Cs2CaSnO4 (P1)

This crystal was built from K2CaSnO4 (P2/m) by replacing K by Cs, then rearranging the Ca and Sn atoms into a pattern of space group P1.

Structure relaxed by HSE06 in the program VASP. Relaxed separately: r2SCAN (VASP).

Computing times, on virtual CPUs of a shared Intel Xeon server
Method | k-points | One run
HSE06 (VASP) | 2×2×2 | 16 min on 16 CPUs
r2SCAN (VASP) | 4×4×3 | 3.6 min on 16 CPUs
MS-B86bl (VASP) | 4×4×3 | 6.6 min on 8 CPUs
HSE12s (VASP) | 2×2×2 | 11 min on 16 CPUs
One run is the wall time to compute the 24-atom cell from scratch, at fixed geometry with those k-points, plus any analysis of its bands, orbitals and charges, which differs between methods. Semilocal runs correct the energies, forces and stresses of HSE06 (VASP) for a coarse k-mesh, and a single run's time leaves them out.

The HSE06 k-mesh is coarse, which can put its gap about 0.1 eV off.

Property | Method and value
Band gap (eV) | HSE06 gives 3.65, r2SCAN gives 2.61
Formation energy (eV/atom) | HSE06 gives −1.806, r2SCAN gives −2.009
Volume per atom (Å³) | HSE06 gives 17.56, r2SCAN gives 17.68

In HSE06 the gap is direct in this ordered cell; the valence edge is mainly O p; the conduction edge is mainly Sn s and O p.

At 0 K, the machine-learned potential SevenNet-l3i5 finds no imaginary vibration in a supercell of 48 atoms. In HSE06 another ordering, of space group P-1, lies 17 meV/atom lower.

Triclinic, P1 (No. 1), with a = 6.888 Å, b = 7.873 Å, c = 9.189 Å, α = 70.3°, β = 79.2°, γ = 64.1°
O (0.301, 0.321, 0.150), (0.925, 0.356, 0.491), (0.635, 0.338, 0.788), (0.717, 0.653, 0.821), (0.386, 0.680, 0.199), (0.040, 0.653, 0.539), (0.218, 0.657, 0.822), (0.835, 0.680, 0.199), (0.538, 0.661, 0.520), (0.137, 0.327, 0.787), (0.786, 0.336, 0.186), (0.473, 0.355, 0.493)
Cs (0.018, 0.960, 0.010), (0.660, 0.014, 0.334), (0.341, 0.987, 0.667), (0.836, 0.995, 0.667), (0.494, 0.015, 0.996), (0.160, 0.015, 0.334)
Ca (0.505, 0.492, 0.003), (0.167, 0.500, 0.332), (0.001, 0.492, 0.003)
Sn (0.837, 0.497, 0.664), (0.659, 0.516, 0.332), (0.334, 0.500, 0.664)